Relaxed structures from a DFT study of Cl on S's site in MoS2 (P63/mmc)

They can include metastable forms and reference structures, such as a clean host or a free molecule. Learned potentials proposed many of the starting structures, and made any amorphous part.

A periodic cell (ClMo18S35, net moment 1 μB), relaxed in DD-RSH-CAM:
54
Lattice="9.5196 0 0 4.7598 8.2442 0 0 0 12.4361" pbc="T T T"
S 1.589 0.912 1.579
S 4.763 0.912 1.58
S 7.936 0.912 1.579
S 3.176 3.661 1.58
S 6.349 3.661 1.58
S 9.523 3.661 1.58
S 4.763 6.408 1.58
S 7.937 6.408 1.581
S 11.109 6.408 1.58
Mo 3.172 1.824 3.113
Mo 6.346 1.824 3.113
Mo 9.519 1.824 3.112
Mo 4.759 4.572 3.115
Mo 7.932 4.572 3.114
Mo 11.107 4.573 3.113
Mo 6.346 7.32 3.113
Mo 9.519 7.32 3.114
Mo 12.692 7.319 3.113
S 1.59 0.911 4.645
S 4.763 0.912 4.647
S 7.935 0.911 4.643
S 3.176 3.659 4.648
S 6.349 3.659 4.647
S 9.524 3.662 4.644
S 4.763 6.408 4.648
S 7.936 6.408 4.647
S 11.11 6.408 4.647
Cl 9.433 1.892 7.636
S 3.175 1.811 7.835
S 6.341 1.82 7.805
S 4.784 4.561 7.805
S 7.933 4.587 7.796
S 11.138 4.58 7.798
S 6.362 7.319 7.821
S 9.523 7.322 7.81
S 12.71 7.305 7.8
Mo 4.784 0.912 9.347
Mo 7.936 0.902 9.313
Mo 6.377 3.65 9.341
Mo 3.197 3.673 9.338
Mo 9.537 3.684 9.313
Mo 4.774 6.394 9.337
Mo 7.95 6.395 9.349
Mo 11.124 6.407 9.326
Mo 1.668 0.855 9.426
S 9.546 1.818 10.826
S 3.221 1.839 10.904
S 6.386 1.807 10.874
S 4.786 4.564 10.878
S 7.972 4.557 10.872
S 11.112 4.571 10.86
S 6.369 7.27 10.909
S 9.541 7.312 10.874
S 12.704 7.327 10.859

A periodic cell (ClMo18S35, charge -1, net moment 2 μB), relaxed in DD-RSH-CAM:
54
Lattice="9.5196 0 0 4.7598 8.2442 0 0 0 12.4361" pbc="T T T"
S 1.59 0.914 1.569
S 4.762 0.913 1.57
S 7.936 0.914 1.568
S 3.175 3.664 1.572
S 6.349 3.663 1.572
S 9.522 3.663 1.57
S 4.762 6.411 1.572
S 7.936 6.411 1.572
S 11.108 6.411 1.571
Mo 3.171 1.828 3.104
Mo 6.346 1.827 3.103
Mo 9.518 1.825 3.103
Mo 4.758 4.574 3.107
Mo 7.931 4.575 3.106
Mo 11.106 4.575 3.105
Mo 6.346 7.323 3.105
Mo 9.518 7.322 3.106
Mo 12.691 7.324 3.104
S 1.591 0.914 4.636
S 4.762 0.915 4.64
S 7.933 0.914 4.635
S 3.174 3.662 4.641
S 6.351 3.66 4.64
S 9.522 3.662 4.638
S 4.762 6.411 4.641
S 7.935 6.411 4.64
S 11.11 6.41 4.641
Cl 9.472 1.758 7.568
S 3.175 1.83 7.805
S 6.332 1.831 7.791
S 4.766 4.581 7.79
S 7.931 4.582 7.808
S 11.105 4.575 7.813
S 6.352 7.313 7.802
S 9.508 7.315 7.812
S 12.685 7.306 7.794
Mo 4.766 0.917 9.325
Mo 7.903 0.897 9.313
Mo 3.2 3.676 9.322
Mo 6.341 3.666 9.326
Mo 4.76 6.404 9.328
Mo 7.922 6.406 9.349
Mo 11.116 6.415 9.332
Mo 1.649 0.878 9.366
Mo 9.517 3.751 9.393
S 9.526 1.836 10.813
S 3.194 1.838 10.87
S 6.355 1.823 10.858
S 4.766 4.579 10.869
S 7.901 4.591 10.892
S 11.14 4.596 10.882
S 6.341 7.309 10.881
S 9.519 7.327 10.863
S 12.696 7.335 10.86

A periodic cell (ClMo18S35, net moment 1 μB), relaxed in DD-RSH-CAM:
54
Lattice="9.5196 0 0 4.7598 8.2442 0 0 0 12.4361" pbc="T T T"
S 1.589 0.916 1.567
S 4.761 0.915 1.567
S 7.934 0.916 1.567
S 3.175 3.664 1.569
S 6.347 3.664 1.569
S 9.521 3.664 1.567
S 4.761 6.412 1.568
S 7.935 6.413 1.569
S 11.107 6.412 1.569
Mo 3.172 1.828 3.101
Mo 6.343 1.828 3.101
Mo 9.518 1.827 3.1
Mo 4.758 4.576 3.103
Mo 7.931 4.576 3.102
Mo 11.104 4.576 3.102
Mo 6.344 7.324 3.102
Mo 9.517 7.324 3.103
Mo 12.691 7.323 3.101
S 1.591 0.915 4.631
S 4.762 0.916 4.636
S 7.933 0.914 4.632
S 3.174 3.663 4.636
S 6.349 3.663 4.636
S 9.521 3.663 4.634
S 4.761 6.411 4.636
S 7.935 6.411 4.636
S 11.108 6.411 4.636
Cl 9.529 1.689 7.626
S 3.189 1.832 7.793
S 6.337 1.832 7.795
S 4.758 4.585 7.799
S 7.939 4.571 7.82
S 11.093 4.566 7.83
S 6.356 7.298 7.792
S 9.518 7.308 7.806
S 12.682 7.301 7.797
Mo 1.61 0.898 9.308
Mo 4.765 0.91 9.321
Mo 7.925 0.9 9.308
Mo 3.193 3.657 9.333
Mo 6.339 3.662 9.332
Mo 4.763 6.421 9.335
Mo 7.928 6.413 9.346
Mo 11.117 6.412 9.344
Mo 9.514 3.743 9.427
S 9.521 1.835 10.822
S 3.169 1.814 10.855
S 6.356 1.816 10.852
S 4.762 4.584 10.872
S 7.893 4.603 10.906
S 11.144 4.595 10.903
S 6.348 7.348 10.867
S 9.519 7.329 10.87
S 12.695 7.348 10.869

A periodic cell (ClMo18S35, charge -1), relaxed in DD-RSH-CAM:
54
Lattice="9.5196 0 0 4.7598 8.2442 0 0 0 12.4361" pbc="T T T"
S 1.591 0.91 1.575
S 4.765 0.909 1.576
S 7.939 0.91 1.574
S 3.181 3.66 1.576
S 6.354 3.659 1.578
S 9.526 3.66 1.576
S 4.765 6.404 1.579
S 7.939 6.405 1.578
S 11.113 6.406 1.574
Mo 3.174 1.824 3.11
Mo 6.349 1.823 3.109
Mo 9.52 1.823 3.11
Mo 4.762 4.569 3.113
Mo 7.936 4.572 3.112
Mo 11.112 4.573 3.109
Mo 6.348 7.318 3.112
Mo 9.523 7.317 3.112
Mo 12.695 7.319 3.108
S 1.593 0.91 4.644
S 4.764 0.91 4.646
S 7.935 0.909 4.64
S 3.178 3.656 4.648
S 6.354 3.655 4.648
S 9.528 3.663 4.641
S 4.764 6.407 4.648
S 7.939 6.407 4.646
S 11.114 6.407 4.646
Cl 9.283 1.981 7.476
S 6.309 1.827 7.804
S 4.776 4.567 7.824
S 7.915 4.602 7.794
S 11.154 4.567 7.798
S 9.52 7.322 7.818
S 12.733 7.302 7.802
S 3.135 1.792 7.856
S 6.367 7.366 7.859
Mo 7.948 0.933 9.281
Mo 6.369 3.651 9.343
Mo 9.522 3.656 9.28
Mo 11.13 6.41 9.32
Mo 4.781 0.906 9.361
Mo 3.207 3.645 9.354
Mo 4.802 6.395 9.359
Mo 7.958 6.393 9.367
Mo 1.681 0.85 9.518
S 9.533 1.823 10.824
S 11.106 4.562 10.844
S 12.711 7.34 10.845
S 3.247 1.836 10.941
S 6.402 1.806 10.87
S 7.985 4.539 10.865
S 4.787 4.56 10.89
S 6.388 7.249 10.943
S 9.558 7.3 10.88

A periodic cell (ClMo18S35, atomic moments summing to 0.9 μB), relaxed in r2SCAN+rVV10:
54
Lattice="9.5196 0 0 4.7598 8.2442 0 0 0 12.4361" pbc="T T T"
S 1.586 0.922 1.559
S 4.758 0.922 1.559
S 7.931 0.923 1.558
S 3.172 3.671 1.56
S 6.344 3.671 1.561
S 9.518 3.67 1.558
S 4.758 6.418 1.56
S 7.932 6.42 1.56
S 11.104 6.419 1.56
Mo 3.17 1.835 3.113
Mo 6.341 1.835 3.113
Mo 9.515 1.833 3.112
Mo 4.755 4.582 3.115
Mo 7.928 4.582 3.113
Mo 11.101 4.582 3.113
Mo 6.342 7.33 3.113
Mo 9.515 7.331 3.115
Mo 12.688 7.33 3.113
S 1.588 0.921 4.663
S 4.759 0.922 4.668
S 7.929 0.921 4.663
S 3.171 3.67 4.669
S 6.346 3.67 4.669
S 9.518 3.67 4.665
S 4.758 6.418 4.668
S 7.932 6.417 4.668
S 11.105 6.417 4.668
Cl 9.525 1.73 7.607
S 3.184 1.859 7.78
S 6.338 1.858 7.782
S 4.756 4.607 7.788
S 7.937 4.597 7.8
S 11.086 4.59 7.811
S 6.35 7.325 7.774
S 9.516 7.337 7.789
S 12.679 7.328 7.782
Mo 1.605 0.92 9.316
Mo 4.762 0.937 9.325
Mo 7.925 0.923 9.317
Mo 3.181 3.688 9.341
Mo 6.344 3.692 9.34
Mo 4.76 6.447 9.341
Mo 7.925 6.439 9.348
Mo 11.111 6.437 9.347
Mo 9.508 3.757 9.423
S 9.52 1.858 10.848
S 3.167 1.842 10.882
S 6.353 1.843 10.88
S 4.758 4.607 10.897
S 7.903 4.628 10.926
S 11.127 4.617 10.923
S 6.346 7.37 10.894
S 9.516 7.356 10.895
S 12.69 7.369 10.896
